Relaxed structures: Sn3N4

One point defect at a time was put into Sn3N4: Sn vacancy; Cu interstitial; Li interstitial. The perfect cell has 28 atoms. Its lattice was held, and the atoms relaxed.

A neutral Cu interstitial in Sn3N4 (P63/m), 28-atom cell, relaxed in PBE (Quantum ESPRESSO):
29
Lattice="0 0 6.9401 8.9398 0 0 -4.4699 7.7421 0" pbc="T T T"
Sn 6.081 1.127 0.839
Sn 2.575 1.902 0.839
N -1.429 2.659 0.84
Sn 4.878 4.539 0.833
N 2.79 4.881 0.828
N -1.291 7.614 0.841
N 4.547 2.506 0.864
N 6.699 0.013 2.579
N 1.445 2.073 2.578
Sn -0.391 3.051 2.58
N -0.061 5.081 2.581
Sn 1.906 5.602 2.58
N 5.448 5.69 2.579
Sn -1.519 6.521 2.58
Cu 4.132 7.172 2.578
N 4.548 2.506 4.219
Sn 6.08 1.128 4.318
Sn 2.576 1.903 4.317
N -1.43 2.659 4.32
Sn 4.878 4.537 4.324
N 2.79 4.878 4.332
N -1.29 7.616 4.32
N 6.381 0.035 6.048
N 1.475 2.131 6.048
Sn -0.373 3.086 6.049
N 5.649 5.382 6.048
Sn 1.938 5.695 6.05
Sn -1.511 6.481 6.05
N -0.009 5.095 6.05

A neutral Li interstitial in Sn3N4 (P63/m), 28-atom cell, relaxed in PBE (Quantum ESPRESSO):
{"group": "P3", "cell": {"a": 8.94, "c": 6.94}, "sites": [["Li", "1a", 0, 0, 0.375], ["N", "1b", "1/3", "2/3", 0.3746], ["N", "1b", "1/3", "2/3", 0.8745], ["N", "1c", "2/3", "1/3", 0.1341], ["N", "1c", "2/3", "1/3", 0.6151], ["N", "3d", 0.0127, 0.3565, 0.6251], ["N", "3d", 0.0127, 0.3564, 0.1251], ["N", "3d", 0.266, 0.2458, 0.3751], ["N", "3d", 0.301, 0.2822, 0.8751], ["Sn", "3d", 0.1572, 0.4086, 0.3751], ["Sn", "3d", 0.1581, 0.4086, 0.8751], ["Sn", "3d", 0.4053, 0.2472, 0.1256], ["Sn", "3d", 0.4053, 0.2472, 0.6245]]}
